Relaxed structures: Hf3S3Se2Te

In Hf3S3Se2Te, a fraction x of the Hf atoms was replaced by Ti. Every composition used one cell of 9 atoms with 3 of these sites, and the atoms and the lattice relaxed.

Hf3S3Se2Te (Cm), relaxed in rVV10 (our DFT code):
{"group": "Cm", "cell": {"a": 14.245, "b": 3.765, "c": 8.873, "beta": 105.64}, "sites": [["Hf", "2a", 0.1665, 0.5, 0.3239], ["Hf", "2a", 0.3381, 0, 0.6746], ["Hf", "2a", 0.4971, 0.5, 0.9995], ["S", "2a", 0.0195, 0.5, 0.8116], ["S", "2a", 0.3157, 0.5, 0.861], ["S", "2a", 0.4811, 0, 0.1886], ["Se", "2a", 0.1945, 0, 0.1253], ["Se", "2a", 0.3604, 0.5, 0.4665], ["Te", "2a", 0.127, 0, 0.5492]]}

Hf3S3Se2Te (Cm), relaxed in optB88-vdW (CP2K):
{"group": "Cm", "cell": {"a": 14.238, "b": 3.729, "c": 8.793, "beta": 106.07}, "sites": [["Hf", "2a", 0.1667, 0.5, 0.3239], ["Hf", "2a", 0.3375, 0, 0.6746], ["Hf", "2a", 0.4976, 0.5, 0.9993], ["S", "2a", 0.0182, 0.5, 0.8109], ["S", "2a", 0.3172, 0.5, 0.8622], ["S", "2a", 0.4821, 0, 0.1881], ["Se", "2a", 0.1935, 0, 0.1248], ["Se", "2a", 0.3595, 0.5, 0.4667], ["Te", "2a", 0.1276, 0, 0.5495]]}

Hf2TiS3Se2Te (Cm), relaxed in rVV10 (our DFT code):
{"group": "Cm", "cell": {"a": 14.27, "b": 3.657, "c": 8.774, "beta": 106.54}, "sites": [["Hf", "2a", 0.1622, 0.5, 0.3172], ["Hf", "2a", 0.3435, 0, 0.6786], ["S", "2a", 0.0219, 0.5, 0.8204], ["S", "2a", 0.3207, 0.5, 0.8695], ["S", "2a", 0.4796, 0, 0.1812], ["Se", "2a", 0.1898, 0, 0.1166], ["Se", "2a", 0.3595, 0.5, 0.4618], ["Te", "2a", 0.1272, 0, 0.556], ["Ti", "2a", 0.4954, 0.5, 0.9987]]}

Hf2TiS3Se2Te (Cm), relaxed in optB88-vdW (CP2K):
{"group": "Cm", "cell": {"a": 14.275, "b": 3.633, "c": 8.727, "beta": 107.16}, "sites": [["Hf", "2a", 0.1624, 0.5, 0.3173], ["Hf", "2a", 0.3429, 0, 0.6793], ["S", "2a", 0.0206, 0.5, 0.8194], ["S", "2a", 0.3218, 0.5, 0.8694], ["S", "2a", 0.4807, 0, 0.1802], ["Se", "2a", 0.1893, 0, 0.1176], ["Se", "2a", 0.3585, 0.5, 0.4635], ["Te", "2a", 0.1274, 0, 0.5548], ["Ti", "2a", 0.4964, 0.5, 0.9984]]}

HfTi2S3Se2Te (Cm), relaxed in rVV10 (our DFT code):
{"group": "Cm", "cell": {"a": 13.832, "b": 3.582, "c": 8.815, "beta": 106.94}, "sites": [["Hf", "2a", 0.495, 0.5, 0.9993], ["S", "2a", 0.0201, 0.5, 0.8063], ["S", "2a", 0.3089, 0.5, 0.8499], ["S", "2a", 0.4808, 0, 0.195], ["Se", "2a", 0.2003, 0, 0.1354], ["Se", "2a", 0.359, 0.5, 0.4728], ["Te", "2a", 0.1271, 0, 0.543], ["Ti", "2a", 0.169, 0.5, 0.3224], ["Ti", "2a", 0.3398, 0, 0.6759]]}

Ti3S3Se2Te (Cm), relaxed in rVV10 (our DFT code):
{"group": "Cm", "cell": {"a": 13.808, "b": 3.496, "c": 8.678, "beta": 107.97}, "sites": [["S", "2a", 0.0227, 0.5, 0.8155], ["S", "2a", 0.3144, 0.5, 0.8584], ["S", "2a", 0.4787, 0, 0.1851], ["Se", "2a", 0.1955, 0, 0.1279], ["Se", "2a", 0.3591, 0.5, 0.4696], ["Te", "2a", 0.1267, 0, 0.5478], ["Ti", "2a", 0.1634, 0.5, 0.3171], ["Ti", "2a", 0.3448, 0, 0.6803], ["Ti", "2a", 0.4946, 0.5, 0.9984]]}

Ti3S3Se2Te (Cm), relaxed in optB88-vdW (CP2K):
{"group": "Cm", "cell": {"a": 13.887, "b": 3.479, "c": 8.664, "beta": 108.69}, "sites": [["S", "2a", 0.0201, 0.5, 0.8166], ["S", "2a", 0.1837, 0, 0.1411], ["S", "2a", 0.4786, 0, 0.1846], ["Se", "2a", 0.1421, 0, 0.5294], ["Se", "2a", 0.3058, 0.5, 0.8715], ["Te", "2a", 0.3726, 0.5, 0.4526], ["Ti", "2a", 0.0043, 0, 0.0022], ["Ti", "2a", 0.1559, 0.5, 0.3195], ["Ti", "2a", 0.3368, 0, 0.6825]]}
